Relaxed structures: La3Bi2S

Films of La3Bi2S with (11-20) faces were cut to different thicknesses. Each has the bulk's composition, and bare surfaces. Indices refer to the conventional cell of the ordered crystal (P-3m1). The in-plane lattice was held at the bulk's, and all atoms relaxed.

The (11-20) surface of La3Bi2S (P-3m1), 4.5 Å film, relaxed in r2SCAN:
12
Lattice="11.0747 0 0 0 7.8524 0 0 0 15.229" pbc="T T F"
Bi 9.095 1.285 6.179
Bi 1.98 6.568 6.179
La 3.82 1.471 6.786
La 7.255 6.381 6.786
La 0 3.926 6.889
S 5.537 3.926 6.85
La 0 0 8.34
S 5.537 0 8.379
La 7.255 2.455 8.443
La 3.82 5.397 8.443
Bi 1.98 2.641 9.05
Bi 9.095 5.211 9.05

The (11-20) surface of La3Bi2S (P-3m1), 4.5 Å film, relaxed in PBEsol:
12
Lattice="10.9249 0 0 0 7.7249 0 0 0 15.229" pbc="T T F"
Bi 8.969 1.253 6.193
Bi 1.956 6.472 6.193
La 3.778 1.468 6.773
La 7.147 6.257 6.773
La 0 3.862 6.875
S 5.462 3.862 6.871
La 0 0 8.354
S 5.462 0 8.358
La 7.147 2.394 8.456
La 3.778 5.331 8.456
Bi 1.956 2.609 9.036
Bi 8.969 5.116 9.036

The (11-20) surface of La3Bi2S (P-3m1), 6.7 Å film, relaxed in r2SCAN:
18
Lattice="11.0747 0 0 0 7.8524 0 0 0 17.458" pbc="T T F"
Bi 9.052 1.227 6.226
Bi 2.022 6.625 6.226
La 0 3.926 6.481
La 4.033 1.356 6.703
La 7.042 6.496 6.703
S 5.537 3.926 6.794
La 0 0 8.729
S 5.537 0 8.729
Bi 1.896 2.648 8.729
La 7.267 2.559 8.729
Bi 9.179 5.204 8.729
La 3.807 5.293 8.729
S 5.537 3.926 10.664
La 4.033 1.356 10.755
La 7.042 6.496 10.755
La 0 3.926 10.977
Bi 9.052 1.227 11.232
Bi 2.022 6.625 11.232

The (11-20) surface of La3Bi2S (P-3m1), 6.7 Å film, relaxed in PBEsol:
18
Lattice="10.9249 0 0 0 7.7249 0 0 0 17.458" pbc="T T F"
Bi 8.943 1.19 6.256
Bi 1.982 6.535 6.256
La 0 3.862 6.499
La 4.002 1.357 6.727
La 6.923 6.368 6.727
S 5.462 3.862 6.802
La 0 0 8.729
S 5.462 0 8.729
La 7.147 2.503 8.729
Bi 1.875 2.616 8.729
Bi 9.05 5.109 8.729
La 3.778 5.222 8.729
La 4.002 1.357 10.731
S 5.462 3.862 10.656
La 6.923 6.368 10.731
La 0 3.862 10.959
Bi 8.943 1.19 11.202
Bi 1.982 6.535 11.202

The (11-20) surface of La3Bi2S (P-3m1), 8.9 Å film, relaxed in r2SCAN:
24
Lattice="11.0747 0 0 0 7.8524 0 0 0 19.687" pbc="T T F"
Bi 8.962 1.263 6.198
Bi 2.113 6.59 6.198
La 0 3.926 6.455
La 4.015 1.374 6.775
S 5.537 3.926 6.781
La 7.059 6.479 6.775
La 0 0 8.451
La 7.188 2.56 8.709
Bi 1.854 2.691 8.691
Bi 9.221 5.161 8.691
La 3.887 5.292 8.709
S 5.537 0 8.787
S 5.537 3.926 10.9
Bi 9.221 1.235 10.996
La 3.887 1.366 10.978
La 7.188 6.487 10.978
Bi 1.854 6.617 10.996
La 0 3.926 11.236
S 5.537 0 12.906
La 7.059 2.553 12.912
La 4.015 5.3 12.912
La 0 0 13.232
Bi 2.113 2.664 13.489
Bi 8.962 5.189 13.489

The (11-20) surface of La3Bi2S (P-3m1), 8.9 Å film, relaxed in PBEsol:
24
Lattice="10.9249 0 0 0 7.7249 0 0 0 19.687" pbc="T T F"
Bi 8.836 1.244 6.253
Bi 2.089 6.481 6.253
La 0 3.862 6.478
La 3.986 1.365 6.813
S 5.462 3.862 6.809
La 6.939 6.36 6.813
La 0 0 8.483
La 7.072 2.514 8.747
Bi 1.824 2.658 8.711
Bi 9.101 5.067 8.711
La 3.853 5.211 8.747
S 5.462 0 8.81
La 3.853 1.349 10.94
S 5.462 3.862 10.877
La 7.072 6.376 10.94
Bi 9.101 1.205 10.976
Bi 1.824 6.52 10.976
La 0 3.862 11.204
S 5.462 0 12.878
La 6.939 2.498 12.874
La 3.986 5.227 12.874
La 0 0 13.209
Bi 2.089 2.619 13.434
Bi 8.836 5.106 13.434
